Relaxed structures: Al2NP

Biaxial strain was applied to Al2NP in the (11-20) plane. Positive strain is tensile. Indices refer to the conventional cell of the ordered crystal (R3m). The atoms and the rest of the lattice relaxed, so that the only stress is the imposed one.

Al2NP (R3m), -1% biaxial strain in the (11-20) plane, relaxed in PBEsol (VASP):
{"group": "Cm", "cell": {"a": 5.908, "b": 3.474, "c": 6.083, "beta": 108.89}, "sites": [["Al", "2a", 0.0119, 0.5, 0.5381], ["Al", "2a", 0.4836, 0.5, 0.9533], ["N", "2a", 0.3742, 0.5, 0.6246], ["P", "2a", 0.3803, 0, 0.134]]}

Al2NP (R3m), -1% biaxial strain in the (11-20) plane, relaxed in LDA (CP2K):
{"group": "Cm", "cell": {"a": 5.869, "b": 3.447, "c": 6.02, "beta": 108.96}, "sites": [["Al", "2a", 0.0121, 0.5, 0.5379], ["Al", "2a", 0.4838, 0.5, 0.954], ["N", "2a", 0.3745, 0.5, 0.6253], ["P", "2a", 0.3796, 0, 0.1328]]}

Al2NP (R3m), +1% biaxial strain in the (11-20) plane, relaxed in PBEsol (VASP):
{"group": "Cm", "cell": {"a": 6.027, "b": 3.423, "c": 6.206, "beta": 108.89}, "sites": [["Al", "2a", 0.0151, 0, 0.0478], ["Al", "2a", 0.4874, 0, 0.463], ["N", "2a", 0.1238, 0, 0.3733], ["P", "2a", 0.1237, 0.5, 0.8659]]}

Al2NP (R3m), +1% biaxial strain in the (11-20) plane, relaxed in LDA (CP2K):
{"group": "Cm", "cell": {"a": 5.988, "b": 3.399, "c": 6.142, "beta": 108.96}, "sites": [["Al", "2a", 0.0122, 0.5, 0.5364], ["Al", "2a", 0.4854, 0.5, 0.9534], ["N", "2a", 0.3764, 0.5, 0.6274], ["P", "2a", 0.3759, 0, 0.1328]]}

Al2NP (R3m), +2% biaxial strain in the (11-20) plane, relaxed in PBEsol (VASP):
{"group": "Cm", "cell": {"a": 6.087, "b": 3.393, "c": 6.267, "beta": 108.89}, "sites": [["Al", "2a", 0.0124, 0.5, 0.5367], ["Al", "2a", 0.4857, 0.5, 0.9513], ["N", "2a", 0.3774, 0.5, 0.6276], ["P", "2a", 0.3744, 0, 0.1343]]}

Al2NP (R3m), +2% biaxial strain in the (11-20) plane, relaxed in LDA (CP2K):
{"group": "Cm", "cell": {"a": 6.047, "b": 3.373, "c": 6.203, "beta": 108.96}, "sites": [["Al", "2a", 0.0119, 0.5, 0.5364], ["Al", "2a", 0.4861, 0.5, 0.9524], ["N", "2a", 0.3775, 0.5, 0.6282], ["P", "2a", 0.3744, 0, 0.133]]}

Al2NP (R3m), +2% biaxial strain in the (11-20) plane, other dimensions held, relaxed in PBEsol (VASP):
{"group": "Cm", "cell": {"a": 6.087, "b": 3.445, "c": 6.267, "beta": 108.89}, "sites": [["Al", "2a", 0.0147, 0, 0.0477], ["Al", "2a", 0.4879, 0, 0.4633], ["N", "2a", 0.123, 0, 0.3721], ["P", "2a", 0.1244, 0.5, 0.867]]}

Al2NP (R3m), +2% biaxial strain in the (11-20) plane, other dimensions held, relaxed in LDA (CP2K):
{"group": "Cm", "cell": {"a": 6.047, "b": 3.423, "c": 6.203, "beta": 108.96}, "sites": [["Al", "2a", 0.0117, 0.5, 0.536], ["Al", "2a", 0.4857, 0.5, 0.9537], ["N", "2a", 0.3772, 0.5, 0.6286], ["P", "2a", 0.3754, 0, 0.1317]]}
